In4GaTe4Se (Imm2)

The starting structure is that of InTe (Fm-3m), with 1/5 of the Te replaced by Se and 1/5 of the In replaced by Ga in one ordered arrangement.

The geometry is from PBEsol (420 eV cutoff) under symmetry constraints. Values from the machine-learned potential PET-OMAD-S and r2SCAN follow a separate relaxation.

Computing times, on virtual CPUs of a shared AMD EPYC server
Method | k-points | One run
PBEsol | 8×8×8 | 3.5 min on 1 CPU
r2SCAN | 8×8×8 | 96 s on 2 CPUs
HSE06 | 8×8×8 | 2.5 min on 16 CPUs
PET-OMAD-S | n/a | under 1 s on 1 CPU
One run is the wall time to compute the 10-atom cell from scratch, at fixed geometry with those k-points, plus any analysis of its bands, orbitals and charges, which differs between methods.

The density of states is a broadened average over interpolated bands, and can be 20% or more from the value at the Fermi level itself.

{"space_group": "Imm2 (No. 44)", "abc_angstrom": [4.268, 6.021, 21.335], "angles": [90, 90, 90], "sites": [["Ga", "2a", 0, 0, 0.7918], ["Se", "2b", 0, 0.5, 0.2032], ["In", "2a", 0, 0, 0.9932], ["In", "2a", 0, 0, 0.6129], ["In", "2a", 0, 0, 0.2006], ["In", "2a", 0, 0, 0.4028], ["Te", "2b", 0, 0.5, 0.0043], ["Te", "2b", 0.5, 0, 0.0994], ["Te", "2b", 0.5, 0, 0.2992], ["Te", "2b", 0, 0.5, 0.3924]]}

At 0 K, PBEsol finds no imaginary vibration at the zone centre, though r2SCAN finds a vibration that is very soft or unstable.

Formation energy (eV/atom): PBEsol gives −0.290, PET-OMAD-S gives −0.300, r2SCAN gives −0.373
Volume per atom (Å³): PBEsol gives 27.42, PET-OMAD-S gives 27.26, r2SCAN gives 28.42
Bulk modulus (GPa): PBEsol gives 50, PET-OMAD-S gives 46
Density of states at E_F (states/eV per atom): PBEsol gives 0.47, r2SCAN gives 0.46
Shear modulus (GPa): PBEsol gives 16, PET-OMAD-S gives 18
Debye temperature from elasticity (K): PBEsol gives 171, PET-OMAD-S gives 178

It has no band gap in PBEsol. It has none in HSE06 either.